Relaxed structures from a DFT study of interstitial Ta in ZrO2 (P21/c)

They can include metastable forms and reference structures, such as a clean host or a free molecule. Learned potentials proposed many of the starting structures, and made any amorphous part.

A periodic cell (O48TaZr24, charge +3), relaxed in r2SCAN:
73
Lattice="6.0144 -5.2253 -5.2696 6.0144 5.2253 -5.2696 3.4302 0 10.5104" pbc="T T T"
O 8.53 0.932 -7.065
Zr 10.217 -0.177 -6.744
Zr 7.332 -2.762 -6.383
Zr 7.344 2.421 -6.349
O 9.059 -1.701 -6.033
O 10.959 1.313 -5.348
O 6.292 -1.245 -5.2
O 11.436 -1.21 -5.132
O 6.287 4.007 -5.104
O 8.163 1.705 -4.486
O 8.081 -3.512 -4.442
Zr 9.903 -2.248 -4.144
Zr 9.896 2.685 -4.105
Zr 7 0.222 -3.796
Zr 12.164 0.216 -3.715
Zr 6.704 -5.003 -3.579
O 8.71 -0.831 -3.43
O 5.462 1.386 -2.807
O 5.261 -3.857 -2.683
O 10.559 1.258 -2.705
O 5.99 -1.441 -2.619
O 11.005 -1.459 -2.487
O 5.795 3.908 -2.46
O 7.658 -4.353 -1.802
Zr 4.499 -0.212 -1.845
O 7.698 0.877 -1.814
O 12.876 0.852 -1.796
O 2.58 0.802 -1.568
Zr 9.422 -0.211 -1.49
Zr 14.609 -0.198 -1.526
Zr 6.537 -2.834 -1.08
Zr 6.555 2.419 -1.102
O 8.226 -1.719 -0.777
O 8.246 3.506 -0.812
O 3.039 -1.598 -0.717
O 4.882 1.371 -0.192
O 10.071 1.282 -0.101
O 10.578 -1.251 0.13
O 5.263 -1.118 0.12
Ta 3.292 0.177 0.304
O 7.266 -3.456 0.849
O 7.238 1.771 0.812
O 12.403 1.762 0.807
Zr 9.019 -2.386 1.108
Zr 9.009 2.828 1.111
Zr 6.176 0.215 1.544
Zr 11.223 0.251 1.533
O 2.532 -0.984 1.825
O 7.836 -0.861 1.822
O 12.966 -0.827 1.828
O 7.849 4.355 1.839
O 4.239 1.075 2.147
O 9.722 -3.877 2.524
O 9.621 1.364 2.523
O 10.13 -1.317 2.732
O 10.178 3.901 2.743
O 4.945 -1.404 2.756
O 6.707 0.865 3.464
Zr 8.556 -0.188 3.741
Zr 3.421 -0.234 3.758
Zr 5.658 -2.848 4.163
Zr 5.71 2.46 4.272
O 7.395 -1.754 4.394
O 7.418 3.488 4.484
O 4.091 1.279 5.099
O 9.217 1.302 5.129
O 9.213 -3.928 5.167
O 4.555 -1.252 5.384
O 6.379 1.784 6.202
Zr 8.133 -2.42 6.283
Zr 8.127 2.863 6.389
Zr 5.196 0.179 6.773
O 6.966 -0.855 6.964

A periodic cell (O48TaZr24, charge +3, atomic moments summing to 1.6 μB), relaxed in r2SCAN:
73
Lattice="6.0144 -5.2253 -5.2696 6.0144 5.2253 -5.2696 3.4302 0 10.5104" pbc="T T T"
O 8.544 0.946 -7.071
Zr 10.237 -0.173 -6.772
Zr 7.35 -2.76 -6.374
Zr 7.347 2.427 -6.35
O 9.057 -1.664 -6.026
O 10.963 1.324 -5.361
O 6.291 -1.254 -5.185
O 11.451 -1.19 -5.147
O 6.226 3.956 -5.12
O 8.157 1.731 -4.466
O 8.115 -3.428 -4.374
Zr 9.916 -2.219 -4.146
Zr 9.914 2.653 -4.113
Zr 7.006 0.221 -3.798
Zr 6.745 -5.043 -3.653
Zr 12.176 0.217 -3.717
O 8.724 -0.801 -3.427
O 5.447 1.35 -2.82
O 5.283 -3.861 -2.709
O 10.563 1.254 -2.711
O 5.971 -1.418 -2.601
O 11.012 -1.442 -2.491
O 5.792 3.883 -2.484
Zr 4.479 -0.215 -1.851
O 7.659 -4.384 -1.804
O 7.687 0.872 -1.806
O 12.887 0.866 -1.806
O 2.609 0.843 -1.579
Zr 9.42 -0.208 -1.485
Zr 14.602 -0.21 -1.522
Zr 6.564 -2.867 -1.108
Zr 6.547 2.424 -1.115
O 8.227 -1.724 -0.788
O 8.249 3.496 -0.807
O 3.005 -1.571 -0.693
O 4.867 1.395 -0.227
O 10.076 1.284 -0.104
O 10.57 -1.256 0.131
O 5.218 -1.101 0.144
Ta 3.26 0.206 0.386
O 7.265 -3.456 0.835
O 12.415 1.745 0.799
O 7.228 1.78 0.813
Zr 9.018 -2.388 1.112
Zr 9.009 2.822 1.112
Zr 6.18 0.223 1.539
Zr 11.225 0.248 1.534
O 7.828 -0.867 1.82
O 12.952 -0.846 1.827
O 7.852 4.353 1.837
O 2.56 -0.974 1.856
O 4.263 1.106 2.176
O 9.726 -3.877 2.525
O 9.622 1.359 2.519
O 10.128 -1.321 2.739
O 10.171 3.899 2.746
O 4.94 -1.411 2.754
O 6.713 0.862 3.458
Zr 8.558 -0.196 3.743
Zr 3.426 -0.244 3.777
Zr 5.665 -2.848 4.165
Zr 5.692 2.447 4.255
O 7.39 -1.744 4.411
O 7.381 3.488 4.476
O 4.076 1.275 5.111
O 9.225 1.286 5.124
O 9.231 -3.936 5.15
O 4.559 -1.255 5.392
O 6.374 1.754 6.178
Zr 8.146 -2.437 6.288
Zr 8.111 2.846 6.379
Zr 5.183 0.183 6.782
O 6.949 -0.887 7.007

A periodic cell (O48TaZr24, charge +1), relaxed in r2SCAN:
73
Lattice="6.0144 -5.2253 -5.2696 6.0144 5.2253 -5.2696 3.4302 0 10.5104" pbc="T T T"
O 8.579 0.951 -7.166
Zr 10.264 -0.187 -6.833
Zr 7.425 -2.827 -6.445
Zr 7.346 2.406 -6.425
O 9.09 -1.665 -6.064
O 10.892 1.246 -5.365
O 11.458 -1.264 -5.187
O 6.184 3.935 -5.234
O 6.236 -1.224 -5.105
O 8.129 1.701 -4.548
Zr 9.962 -2.45 -4.244
Zr 9.833 2.811 -4.173
Zr 6.86 0.351 -3.774
Zr 12.074 0.201 -3.748
Ta 7.07 -2.595 -3.618
O 8.522 -1.045 -3.479
O 5.441 -3.818 -2.751
O 10.49 1.322 -2.776
O 5.331 1.393 -2.784
O 10.933 -1.333 -2.559
O 5.794 -1.261 -2.497
O 5.796 3.886 -2.542
O 7.827 -4.074 -2.079
O 2.58 0.976 -1.978
O 12.855 0.937 -1.876
O 7.734 0.964 -1.928
Zr 14.545 -0.196 -1.566
Zr 4.206 -0.183 -1.541
Zr 9.385 -0.226 -1.54
Zr 6.529 2.419 -1.141
Zr 6.422 -2.799 -0.987
O 3.009 -1.653 -0.777
O 8.138 -1.625 -0.755
O 8.152 3.64 -0.758
O 5.004 1.281 -0.178
O 10.013 1.267 -0.17
O 5.35 -1.266 0.142
O 10.526 -1.275 0.071
O 2.405 1.413 0.578
O 7.293 1.706 0.744
O 12.346 1.658 0.701
O 7.309 -3.597 0.751
Zr 8.976 -2.391 1.076
Zr 8.971 2.851 1.081
Zr 0.934 0 1.502
Zr 6.102 0.212 1.496
Zr 11.17 0.204 1.482
O 7.768 -0.93 1.838
O 12.903 -0.888 1.802
O 2.595 -1.054 1.935
O 7.748 4.292 1.885
O 9.606 -3.887 2.503
O 4.553 1.328 2.467
O 9.636 1.346 2.475
O 4.957 -1.328 2.736
O 10.116 -1.331 2.706
O 10.107 3.909 2.703
O 6.866 0.925 3.381
Zr 3.393 -0.186 3.699
Zr 8.533 -0.216 3.709
Zr 5.573 -2.836 4.103
Zr 5.63 2.399 4.106
O 7.287 -1.686 4.419
O 7.284 3.561 4.438
O 4.038 1.295 5.105
O 9.191 1.304 5.09
O 9.378 -3.824 5.263
O 4.518 -1.271 5.343
O 6.375 1.715 5.98
Zr 7.905 -2.341 6.303
Zr 8.041 2.844 6.31
Zr 5.148 0.24 6.735
O 6.827 -0.861 7.106

A periodic cell (O48TaZr24, charge +5), relaxed in r2SCAN:
73
Lattice="6.0144 -5.2253 -5.2696 6.0144 5.2253 -5.2696 3.4302 0 10.5104" pbc="T T T"
O 8.521 0.88 -7.156
Zr 10.171 -0.27 -6.869
O 9.1 -1.781 -6.115
O 11.506 -1.247 -5.267
O 10.745 1.163 -5.294
O 6.185 3.853 -5.233
O 6.462 -1.523 -4.797
O 8.014 1.772 -4.508
O 8.16 -3.49 -4.435
Zr 10.138 -2.429 -4.368
Zr 9.68 2.852 -4.096
Zr 6.798 0.388 -3.82
Zr 12.055 0.158 -3.673
O 8.656 -0.969 -3.521
Ta 7.5 -2.382 -2.991
O 5.467 -3.756 -2.794
O 5.301 1.362 -2.803
O 10.452 1.363 -2.741
O 10.956 -1.32 -2.601
O 5.783 3.902 -2.599
O 5.919 -1.339 -2.403
O 7.677 -4.09 -1.979
O 7.708 0.906 -1.951
O 2.476 0.867 -1.811
O 12.801 0.876 -1.841
Zr 4.149 -0.205 -1.553
Zr 14.524 -0.244 -1.59
Zr 9.431 -0.13 -1.542
Zr 6.56 2.413 -1.2
O 8.143 -1.809 -1.134
O 8.218 3.556 -0.89
O 3.056 -1.773 -0.839
Zr 6.143 -2.877 -0.703
O 4.953 1.253 -0.203
O 10.042 1.293 -0.162
O 10.443 -1.269 0.049
O 5.277 -1.284 0.172
O 12.33 1.734 0.741
O 7.215 1.768 0.728
O 7.217 -3.514 0.815
Zr 8.959 2.853 1.041
Zr 8.997 -2.438 1.075
Zr 0.767 0.018 1.436
Zr 6.054 0.23 1.472
Zr 11.151 0.216 1.464
O 7.772 -0.874 1.647
O 12.897 -0.87 1.74
O 2.553 -0.823 1.803
O 7.772 4.349 1.78
O 9.598 1.347 2.439
O 4.457 1.389 2.439
O 9.616 -3.874 2.459
O 4.907 -1.303 2.725
O 10.073 -1.342 2.745
O 10.111 3.885 2.674
O 6.753 0.872 3.353
Zr 8.447 -0.166 3.574
Zr 3.392 -0.17 3.701
Zr 10.75 2.39 4.043
Zr 5.604 -2.797 4.096
Zr 10.728 -2.844 4.076
Zr 5.574 2.405 4.101
O 7.451 -1.759 4.386
O 7.288 3.474 4.382
O 9.241 -4.029 5.099
O 9.154 1.163 5.053
O 3.982 1.287 5.102
O 4.54 -1.248 5.32
O 6.304 1.722 6.006
Zr 7.959 -2.43 6.294
Zr 7.988 2.805 6.277
Zr 5.155 0.196 6.737
O 6.96 -0.848 7.049

A periodic cell (O48TaZr24, charge +2, atomic moments summing to 0.8 μB), relaxed in r2SCAN:
73
Lattice="6.0144 -5.2253 -5.2696 6.0144 5.2253 -5.2696 3.4302 0 10.5104" pbc="T T T"
O 8.544 0.939 -7.079
Zr 10.252 -0.167 -6.776
Zr 7.357 -2.773 -6.369
Zr 7.346 2.419 -6.346
O 9.07 -1.672 -6.048
O 10.964 1.321 -5.364
O 6.29 -1.248 -5.193
O 11.451 -1.184 -5.148
O 6.231 3.955 -5.119
O 8.155 1.698 -4.489
O 8.082 -3.386 -4.372
Zr 9.895 -2.238 -4.161
Zr 9.89 2.69 -4.118
Zr 6.989 0.218 -3.788
Zr 12.162 0.224 -3.721
Zr 6.798 -5.032 -3.647
O 8.727 -0.789 -3.434
O 5.451 1.369 -2.809
O 5.289 -3.859 -2.707
O 10.565 1.268 -2.709
O 5.986 -1.423 -2.604
O 11.005 -1.445 -2.495
O 5.794 3.892 -2.476
O 7.667 -4.377 -1.793
Zr 4.469 -0.21 -1.806
O 7.697 0.883 -1.807
O 12.883 0.862 -1.804
O 2.61 0.843 -1.595
Zr 9.419 -0.205 -1.495
Zr 14.607 -0.208 -1.52
Zr 6.548 -2.852 -1.11
Zr 6.536 2.421 -1.109
O 8.23 -1.723 -0.789
O 8.244 3.5 -0.786
O 3.008 -1.601 -0.71
O 4.885 1.402 -0.199
O 10.078 1.284 -0.103
O 10.572 -1.254 0.128
O 5.24 -1.116 0.122
Ta 3.257 0.185 0.382
O 7.267 -3.456 0.839
O 12.418 1.749 0.8
O 7.238 1.771 0.818
Zr 9.017 -2.387 1.109
Zr 9.005 2.825 1.116
Zr 6.154 0.223 1.533
Zr 11.227 0.249 1.532
O 7.823 -0.864 1.815
O 12.953 -0.841 1.818
O 7.845 4.355 1.84
O 2.536 -1.044 1.891
O 4.241 1.1 2.186
O 9.723 -3.88 2.521
O 9.622 1.355 2.52
O 10.127 -1.324 2.736
O 10.17 3.897 2.745
O 4.959 -1.399 2.76
O 6.71 0.863 3.457
Zr 8.554 -0.201 3.738
Zr 3.42 -0.25 3.775
Zr 5.665 -2.847 4.165
Zr 5.691 2.447 4.251
O 7.394 -1.75 4.405
O 7.382 3.489 4.474
O 9.224 -3.936 5.142
O 4.081 1.274 5.111
O 9.209 1.285 5.123
O 4.56 -1.256 5.394
O 6.375 1.765 6.176
Zr 8.158 -2.431 6.298
Zr 8.122 2.855 6.386
Zr 5.203 0.181 6.787
O 6.961 -0.881 6.99

A periodic cell (O48TaZr24, charge +4, atomic moments summing to 0.9 μB), relaxed in r2SCAN:
73
Lattice="6.0144 -5.2253 -5.2696 6.0144 5.2253 -5.2696 3.4302 0 10.5104" pbc="T T T"
O 8.523 0.882 -7.158
Zr 10.191 -0.247 -6.857
O 9.097 -1.762 -6.114
O 11.496 -1.253 -5.256
O 10.765 1.168 -5.314
O 6.186 3.85 -5.229
O 6.463 -1.524 -4.813
O 8.029 1.764 -4.513
O 8.163 -3.533 -4.443
Zr 10.098 -2.416 -4.351
Zr 9.723 2.828 -4.125
Zr 6.813 0.377 -3.809
Zr 12.053 0.178 -3.695
O 8.642 -0.96 -3.489
Ta 7.433 -2.414 -2.968
O 5.479 -3.739 -2.799
O 5.304 1.385 -2.803
O 10.452 1.354 -2.741
O 10.958 -1.322 -2.598
O 5.786 3.914 -2.591
O 5.865 -1.266 -2.444
O 7.699 -4.179 -1.974
O 7.699 0.91 -1.934
O 2.477 0.879 -1.826
O 12.794 0.866 -1.832
Zr 4.157 -0.203 -1.554
Zr 14.52 -0.244 -1.589
Zr 9.421 -0.147 -1.547
Zr 6.545 2.417 -1.193
O 8.141 -1.809 -1.101
O 3.047 -1.763 -0.852
O 8.217 3.542 -0.883
Zr 6.214 -2.845 -0.773
O 4.939 1.271 -0.201
O 10.043 1.287 -0.159
O 10.45 -1.271 0.05
O 5.273 -1.261 0.156
O 12.335 1.737 0.746
O 7.214 1.766 0.733
O 7.213 -3.496 0.849
Zr 8.955 2.852 1.042
Zr 8.984 -2.44 1.075
Zr 0.806 0.024 1.435
Zr 6.046 0.231 1.463
Zr 11.153 0.216 1.467
O 7.779 -0.859 1.651
O 12.903 -0.862 1.738
O 2.564 -0.881 1.799
O 7.768 4.351 1.776
O 9.599 1.349 2.442
O 4.459 1.382 2.438
O 9.611 -3.872 2.462
O 4.925 -1.316 2.719
O 10.075 -1.342 2.746
O 10.105 3.886 2.678
O 6.756 0.872 3.355
Zr 8.452 -0.168 3.579
Zr 3.389 -0.187 3.689
Zr 5.6 -2.808 4.098
Zr 10.734 -2.846 4.087
Zr 5.571 2.401 4.102
Zr 10.754 2.389 4.05
O 7.445 -1.757 4.385
O 7.29 3.469 4.381
O 9.234 -4.032 5.097
O 9.16 1.159 5.058
O 3.983 1.282 5.1
O 4.538 -1.257 5.323
O 6.306 1.726 6.007
Zr 7.964 -2.409 6.299
Zr 7.993 2.815 6.285
Zr 5.146 0.2 6.736
O 6.931 -0.846 7.042

A periodic cell (O48TaZr24, charge +5), relaxed in r2SCAN:
73
Lattice="6.0144 -5.2253 -5.2696 6.0144 5.2253 -5.2696 3.4302 0 10.5104" pbc="T T T"
O 8.534 0.852 -7.182
Zr 10.287 -0.229 -6.794
Zr 7.442 -2.904 -6.366
Zr 7.448 2.385 -6.414
O 9.099 -1.754 -6.117
O 10.937 1.257 -5.428
O 6.201 -1.223 -5.273
O 11.445 -1.286 -5.195
O 6.288 3.931 -5.181
O 8.142 -3.5 -4.48
O 8.091 1.74 -4.517
Zr 4.818 -2.618 -4.178
Zr 9.898 -2.415 -4.215
Zr 9.887 2.796 -4.213
Zr 4.764 2.99 -4.157
Zr 7.068 0.159 -3.799
Zr 12.088 0.211 -3.798
O 8.718 -0.9 -3.495
O 5.171 1.131 -3.141
O 5.405 -3.989 -2.762
O 10.505 1.343 -2.798
O 5.803 -1.422 -2.614
O 11.008 -1.345 -2.581
O 5.857 3.794 -2.535
O 7.736 -4.374 -1.858
O 2.491 0.792 -1.857
O 7.605 0.838 -1.888
O 12.832 0.898 -1.866
Zr 4.292 -0.263 -1.563
Zr 9.433 -0.201 -1.581
Zr 14.487 -0.237 -1.553
Zr 6.516 -2.862 -1.166
Zr 6.555 2.402 -1.104
O 3.108 -1.759 -0.864
O 8.234 -1.735 -0.887
O 8.258 3.46 -0.842
O 4.946 1.251 -0.22
O 10.124 1.296 -0.196
O 10.587 -1.271 0.009
O 5.432 -1.272 0.057
O 12.482 1.754 0.69
O 7.247 -3.482 0.753
O 7.255 1.707 0.817
Zr 8.991 -2.489 0.918
Zr 8.956 2.809 1.021
Zr 11.34 0.236 1.346
Zr 1.017 0.166 1.516
Zr 6.034 0.182 1.452
O 2.701 -0.917 1.794
O 7.854 -0.893 1.768
O 13.002 -0.848 1.76
O 7.825 4.363 1.77
O 9.64 1.211 2.366
O 9.549 -3.867 2.524
O 4.583 1.321 2.473
O 10.231 -1.415 2.603
O 5.038 -1.341 2.68
O 10.066 3.803 2.712
Ta 8.844 -0.311 3.273
O 6.955 0.806 3.548
Zr 3.429 -0.237 3.687
Zr 5.646 -2.805 4.068
Zr 5.611 2.442 4.066
O 7.431 -1.553 4.39
O 7.33 3.485 4.463
O 9.202 1.167 4.886
O 9.251 -3.993 5.124
O 4.051 1.263 5.119
O 4.571 -1.245 5.334
Zr 7.5 0.211 5.563
O 6.313 1.695 6.062
Zr 4.889 0.148 6.904
O 6.834 -0.973 7.011

A periodic cell (O48TaZr24, charge +3), relaxed in r2SCAN:
73
Lattice="6.0144 -5.2253 -5.2696 6.0144 5.2253 -5.2696 3.4302 0 10.5104" pbc="T T T"
O 8.464 0.857 -7.038
Zr 10.276 -0.204 -6.777
Zr 7.429 -2.834 -6.436
O 9.146 -1.775 -6.152
O 10.891 1.294 -5.358
O 6.408 -1.171 -5.274
O 11.436 -1.225 -5.172
O 6.2 3.994 -5.176
O 8.067 -3.406 -4.454
O 8.053 1.843 -4.443
Zr 9.829 -2.357 -4.174
Zr 9.867 2.838 -4.162
Zr 12.075 0.213 -3.753
Zr 6.934 0.263 -3.722
O 8.679 -0.792 -3.506
O 10.51 1.377 -2.764
O 5.009 -3.693 -2.683
O 5.342 1.434 -2.724
O 5.868 -1.265 -2.578
O 10.99 -1.318 -2.558
O 5.794 3.97 -2.554
O 7.541 -4.345 -1.866
O 2.553 0.839 -1.83
O 7.657 0.903 -1.814
O 12.803 0.856 -1.776
Zr 9.376 -0.205 -1.571
Zr 14.507 -0.166 -1.576
Zr 4.371 -0.013 -1.529
Zr 6.456 -2.766 -1.102
Zr 6.514 2.483 -1.119
O 8.204 -1.75 -0.871
O 3.164 -1.74 -0.909
O 8.247 3.517 -0.875
O 4.937 1.344 -0.103
O 10.058 1.268 -0.147
O 10.508 -1.286 0.034
O 5.385 -1.212 0.079
O 7.193 -3.454 0.81
O 7.239 1.81 0.806
O 12.272 1.81 0.842
Zr 8.989 2.824 1.037
Zr 8.932 -2.425 1.052
Zr 11.074 0.076 1.46
Zr 0.938 0.223 1.507
Zr 6.069 0.261 1.502
O 2.637 -0.805 1.713
O 7.792 -0.84 1.742
O 12.894 -0.779 1.754
O 7.901 4.406 1.796
O 9.648 -3.913 2.489
O 9.572 1.322 2.51
O 4.454 1.375 2.491
O 10.418 3.755 2.623
O 10.104 -1.376 2.654
O 4.934 -1.32 2.695
O 6.762 0.843 3.44
Zr 3.369 -0.158 3.686
Zr 8.511 -0.203 3.652
Zr 5.577 -2.782 4.093
Zr 5.615 2.413 4.106
Zr 10.498 2.374 4.311
O 7.397 -1.792 4.362
O 7.384 3.454 4.38
O 9.244 -3.94 5.111
O 4.005 1.282 5.105
O 9.042 1.229 5.206
O 4.549 -1.236 5.29
Zr 8.376 -2.315 6.123
O 6.297 1.83 6.082
Zr 8.012 2.889 6.368
Zr 5.167 0.257 6.709
O 6.977 -0.81 6.962
Ta 6.439 -2.588 7.859

A periodic cell (O48TaZr24, charge +3), relaxed in r2SCAN:
73
Lattice="6.0144 -5.2253 -5.2696 6.0144 5.2253 -5.2696 3.4302 0 10.5104" pbc="T T T"
O 8.555 0.912 -7.151
Zr 10.266 -0.203 -6.794
Zr 7.378 -2.831 -6.369
Zr 7.401 2.414 -6.4
O 9.062 -1.703 -6.08
O 10.923 1.287 -5.412
O 11.42 -1.254 -5.182
O 6.116 -1.128 -5.235
O 6.261 3.998 -5.164
O 8.112 -3.457 -4.458
O 8.093 1.76 -4.493
Zr 9.866 -2.384 -4.195
Zr 9.861 2.837 -4.193
Zr 7.01 0.214 -3.771
Zr 12.072 0.24 -3.783
O 8.672 -0.87 -3.475
O 5.156 1.166 -3.057
O 10.478 1.361 -2.785
O 5.388 -3.954 -2.746
O 5.807 -1.392 -2.571
O 10.98 -1.322 -2.569
O 5.835 3.816 -2.528
O 7.59 0.87 -1.852
O 12.799 0.892 -1.861
O 7.711 -4.354 -1.832
O 2.489 0.873 -1.836
Zr 9.406 -0.188 -1.565
Zr 4.269 -0.24 -1.55
Zr 14.49 -0.196 -1.542
Zr 6.505 -2.834 -1.143
Zr 6.529 2.435 -1.086
O 8.229 -1.729 -0.878
O 3.064 -1.697 -0.806
O 8.252 3.486 -0.832
O 4.928 1.282 -0.193
O 10.071 1.305 -0.172
O 10.567 -1.246 0.022
O 5.415 -1.245 0.074
O 12.44 1.706 0.7
O 7.227 -3.443 0.788
O 7.224 1.781 0.843
Zr 8.976 -2.419 0.989
Zr 8.961 2.849 1.054
Zr 11.264 0.23 1.412
Zr 0.979 0.211 1.522
Zr 6.048 0.207 1.47
O 7.851 -0.819 1.713
O 2.67 -0.879 1.818
O 12.971 -0.836 1.779
O 7.807 4.398 1.774
O 9.669 1.328 2.414
O 9.543 -3.849 2.532
O 4.554 1.345 2.495
O 10.219 -1.393 2.642
O 5.013 -1.321 2.697
O 10.063 3.881 2.734
Ta 8.756 -0.209 3.373
O 6.922 0.828 3.516
Zr 3.42 -0.204 3.709
Zr 5.623 -2.808 4.093
Zr 5.598 2.457 4.104
O 7.382 -1.663 4.366
O 7.324 3.513 4.442
O 9.185 1.331 4.971
O 9.225 -3.937 5.13
O 4.028 1.294 5.138
O 4.579 -1.214 5.355
Zr 7.499 0.153 5.512
O 6.299 1.766 6.057
Zr 8.155 2.971 6.343
Zr 8.159 -2.563 6.357
Zr 4.96 0.215 6.914
O 6.801 -1.041 7.089

A periodic cell (O48TaZr24, charge +3, atomic moments summing to 1.6 μB), relaxed in r2SCAN:
73
Lattice="6.0144 -5.2253 -5.2696 6.0144 5.2253 -5.2696 3.4302 0 10.5104" pbc="T T T"
O 8.462 0.89 -7.021
Zr 10.286 -0.212 -6.769
Zr 7.445 -2.83 -6.467
O 9.151 -1.769 -6.151
Zr 7.039 2.392 -6.141
O 10.884 1.294 -5.368
O 6.403 -1.173 -5.301
O 11.437 -1.231 -5.17
O 6.175 3.995 -5.15
O 8.06 -3.399 -4.463
O 8.039 1.828 -4.415
Zr 9.832 -2.365 -4.173
Zr 9.849 2.837 -4.168
Zr 12.078 0.224 -3.763
Zr 6.935 0.245 -3.705
O 8.694 -0.793 -3.503
O 10.514 1.376 -2.761
O 4.996 -3.671 -2.702
O 5.338 1.425 -2.708
O 5.902 -1.273 -2.611
O 11.001 -1.319 -2.56
O 5.795 3.972 -2.542
O 7.534 -4.348 -1.867
O 2.56 0.849 -1.86
O 7.666 0.895 -1.803
O 12.81 0.863 -1.801
Zr 9.394 -0.199 -1.566
Zr 14.493 -0.168 -1.579
Zr 4.346 -0.083 -1.55
Zr 6.455 -2.76 -1.114
Zr 6.505 2.461 -1.111
O 8.21 -1.746 -0.879
O 8.245 3.512 -0.866
O 3.005 -1.716 -0.836
O 4.926 1.313 -0.107
O 10.082 1.293 -0.124
O 10.52 -1.256 0.039
O 5.36 -1.237 0.054
O 7.198 -3.454 0.798
O 7.234 1.802 0.81
O 12.427 1.784 0.774
Zr 8.939 -2.405 1.041
Zr 8.989 2.818 1.045
Zr 11.098 0.139 1.479
Zr 0.952 0.223 1.51
Zr 6.05 0.256 1.497
O 2.633 -0.807 1.735
O 7.779 -0.838 1.733
O 12.885 -0.79 1.788
O 7.908 4.405 1.797
O 9.647 -3.915 2.474
O 9.547 1.329 2.539
O 4.443 1.375 2.491
O 10.107 -1.368 2.638
O 10.44 3.73 2.636
O 4.93 -1.319 2.692
O 6.751 0.85 3.433
Zr 8.509 -0.187 3.634
Zr 3.366 -0.167 3.695
Zr 5.594 -2.78 4.1
Zr 5.612 2.421 4.104
O 7.405 -1.771 4.345
O 7.384 3.454 4.392
O 9.267 -3.938 5.082
O 4.006 1.288 5.101
O 9.041 1.23 5.231
O 4.558 -1.236 5.299
Zr 8.403 -2.333 6.069
O 6.293 1.823 6.082
Zr 7.999 2.885 6.397
Zr 5.157 0.267 6.702
O 6.982 -0.834 6.956
Ta 6.44 -2.585 7.863

A periodic cell (O48TaZr24, charge +1), relaxed in r2SCAN:
73
Lattice="6.0144 -5.2253 -5.2696 6.0144 5.2253 -5.2696 3.4302 0 10.5104" pbc="T T T"
O 8.458 0.887 -7.085
Zr 10.227 -0.167 -6.789
Zr 7.391 -2.806 -6.363
O 9.106 -1.714 -6.064
O 10.885 1.28 -5.388
O 11.438 -1.257 -5.14
O 6.262 -1.162 -5.138
O 6.234 4.021 -5.142
O 7.957 1.767 -4.485
O 8.132 -3.462 -4.442
Zr 9.846 -2.38 -4.153
Zr 9.772 2.824 -4.216
Zr 6.934 0.213 -3.684
Zr 12.044 0.226 -3.731
O 8.633 -0.85 -3.441
O 10.48 1.329 -2.797
O 5.349 1.38 -2.775
O 5.318 -3.865 -2.736
O 5.828 -1.338 -2.507
O 10.922 -1.334 -2.513
O 5.803 3.904 -2.495
O 12.868 0.896 -1.89
O 7.664 -4.34 -1.834
O 2.537 0.907 -1.814
O 7.647 0.888 -1.754
Zr 4.245 -0.21 -1.534
Zr 9.374 -0.221 -1.526
Zr 14.655 -0.114 -1.536
Zr 6.472 -2.835 -1.108
Zr 6.463 2.45 -1.106
O 8.224 3.514 -0.873
O 8.202 -1.756 -0.824
O 3.034 -1.712 -0.845
O 10.13 1.271 -0.2
O 4.964 1.29 -0.106
O 5.364 -1.265 0.093
O 10.471 -1.251 0.129
O 7.217 -3.525 0.802
O 12.363 1.785 0.806
Zr 9.187 2.857 0.838
O 7.313 1.784 0.981
Zr 8.937 -2.412 1.114
Zr 6.024 0.178 1.521
Zr 11.211 0.225 1.52
Zr 0.901 0.26 1.539
O 2.609 -0.869 1.785
O 7.752 -0.899 1.808
O 12.933 -0.823 1.812
O 7.777 4.207 1.922
O 9.539 1.285 2.436
O 9.641 -3.868 2.525
O 4.441 1.33 2.509
O 10.243 3.941 2.573
O 4.949 -1.374 2.653
O 10.137 -1.379 2.721
Ta 7.797 2.463 3.018
O 6.703 0.678 3.573
Zr 8.545 -0.323 3.718
Zr 3.409 -0.188 3.659
Zr 5.686 -2.832 4.07
Zr 10.684 2.464 4.085
Zr 5.444 2.404 4.249
O 7.441 -1.868 4.405
O 7.212 3.705 4.495
O 8.894 1.472 4.883
O 9.252 -3.884 5.174
O 4.667 -1.192 5.216
O 3.932 1.231 5.194
O 6.324 1.853 6.1
Zr 8.098 -2.386 6.365
Zr 8.089 2.884 6.391
Zr 5.226 0.245 6.755
O 6.985 -0.798 7.018
